Relaxed structures: Ni4AuIn

Hydrostatic pressure was applied to Ni4AuIn. The atoms and the lattice relaxed at each pressure.

Ni4AuIn (C2/m), relaxed in BEEF-vdW (VASP):
{"group": "C2/m", "cell": {"a": 8.754, "b": 3.574, "c": 5.581, "beta": 108.39}, "sites": [["Au", "2a", 0, 0, 0], ["In", "2c", 0, 0, 0.5], ["Ni", "4i", 0.1769, 0.5, 0.3357], ["Ni", "4i", 0.1779, 0.5, 0.8412]]}

Ni4AuIn (C2/m), at 2.5 GPa, relaxed in r2SCAN (VASP):
{"group": "C2/m", "cell": {"a": 8.554, "b": 3.498, "c": 5.461, "beta": 108.47}, "sites": [["Au", "2a", 0, 0, 0], ["In", "2c", 0, 0, 0.5], ["Ni", "4i", 0.1765, 0.5, 0.3352], ["Ni", "4i", 0.1776, 0.5, 0.8416]]}

Ni4AuIn (C2/m), at 2.5 GPa, relaxed in PBEsol (VASP):
{"group": "C2/m", "cell": {"a": 8.464, "b": 3.504, "c": 5.426, "beta": 108.46}, "sites": [["Au", "2a", 0, 0, 0], ["In", "2c", 0, 0, 0.5], ["Ni", "4i", 0.1753, 0.5, 0.3339], ["Ni", "4i", 0.1767, 0.5, 0.8416]]}

Ni4AuIn (C2/m), at 2.5 GPa, relaxed in BEEF-vdW (VASP):
{"group": "C2/m", "cell": {"a": 8.707, "b": 3.552, "c": 5.552, "beta": 108.41}, "sites": [["Au", "2a", 0, 0, 0], ["In", "2c", 0, 0, 0.5], ["Ni", "4i", 0.1767, 0.5, 0.3359], ["Ni", "4i", 0.1777, 0.5, 0.8409]]}

Ni4AuIn (C2/m), at 2.5 GPa, relaxed in vdW-DF-C09 (SIESTA):
{"group": "C2/m", "cell": {"a": 8.658, "b": 3.406, "c": 5.524, "beta": 108.43}, "sites": [["Au", "2a", 0, 0, 0], ["In", "2c", 0, 0, 0.5], ["Ni", "4i", 0.1777, 0.5, 0.3348], ["Ni", "4i", 0.1788, 0.5, 0.8425]]}

Ni4AuIn (C2/m), at 5 GPa, relaxed in r2SCAN (VASP):
{"group": "C2/m", "cell": {"a": 8.52, "b": 3.481, "c": 5.441, "beta": 108.48}, "sites": [["Au", "2a", 0, 0, 0], ["In", "2c", 0, 0, 0.5], ["Ni", "4i", 0.1764, 0.5, 0.3354], ["Ni", "4i", 0.1774, 0.5, 0.8413]]}

Ni4AuIn (C2/m), at 5 GPa, relaxed in PBEsol (VASP):
{"group": "C2/m", "cell": {"a": 8.432, "b": 3.487, "c": 5.406, "beta": 108.47}, "sites": [["Au", "2a", 0, 0, 0], ["In", "2c", 0, 0, 0.5], ["Ni", "4i", 0.1752, 0.5, 0.3342], ["Ni", "4i", 0.1766, 0.5, 0.8413]]}

Ni4AuIn (C2/m), at 5 GPa, relaxed in BEEF-vdW (VASP):
{"group": "C2/m", "cell": {"a": 8.663, "b": 3.532, "c": 5.526, "beta": 108.42}, "sites": [["Au", "2a", 0, 0, 0], ["In", "2c", 0, 0, 0.5], ["Ni", "4i", 0.1765, 0.5, 0.336], ["Ni", "4i", 0.1775, 0.5, 0.8406]]}

Ni4AuIn (C2/m), at 5 GPa, relaxed in vdW-DF-C09 (SIESTA):
{"group": "C2/m", "cell": {"a": 8.602, "b": 3.402, "c": 5.498, "beta": 108.5}, "sites": [["Au", "2a", 0, 0, 0], ["In", "2c", 0, 0, 0.5], ["Ni", "4i", 0.1774, 0.5, 0.3352], ["Ni", "4i", 0.1783, 0.5, 0.8421]]}

Ni4AuIn (C2/m), at 7.5 GPa, relaxed in r2SCAN (VASP):
{"group": "C2/m", "cell": {"a": 8.488, "b": 3.465, "c": 5.422, "beta": 108.5}, "sites": [["Au", "2a", 0, 0, 0], ["In", "2c", 0, 0, 0.5], ["Ni", "4i", 0.1763, 0.5, 0.3355], ["Ni", "4i", 0.1773, 0.5, 0.841]]}

Ni4AuIn (C2/m), at 7.5 GPa, relaxed in PBEsol (VASP):
{"group": "C2/m", "cell": {"a": 8.403, "b": 3.472, "c": 5.387, "beta": 108.49}, "sites": [["Au", "2a", 0, 0, 0], ["In", "2c", 0, 0, 0.5], ["Ni", "4i", 0.1751, 0.5, 0.3344], ["Ni", "4i", 0.1765, 0.5, 0.841]]}

Ni4AuIn (C2/m), at 7.5 GPa, relaxed in BEEF-vdW (VASP):
{"group": "C2/m", "cell": {"a": 8.622, "b": 3.514, "c": 5.501, "beta": 108.43}, "sites": [["Au", "2a", 0, 0, 0], ["In", "2c", 0, 0, 0.5], ["Ni", "4i", 0.1763, 0.5, 0.3361], ["Ni", "4i", 0.1773, 0.5, 0.8403]]}

Ni4AuIn (C2/m), at 7.5 GPa, relaxed in vdW-DF-C09 (SIESTA):
{"group": "C2/m", "cell": {"a": 8.603, "b": 3.373, "c": 5.482, "beta": 108.58}, "sites": [["Au", "2a", 0, 0, 0], ["In", "2c", 0, 0, 0.5], ["Ni", "4i", 0.1776, 0.5, 0.3363], ["Ni", "4i", 0.1785, 0.5, 0.8422]]}
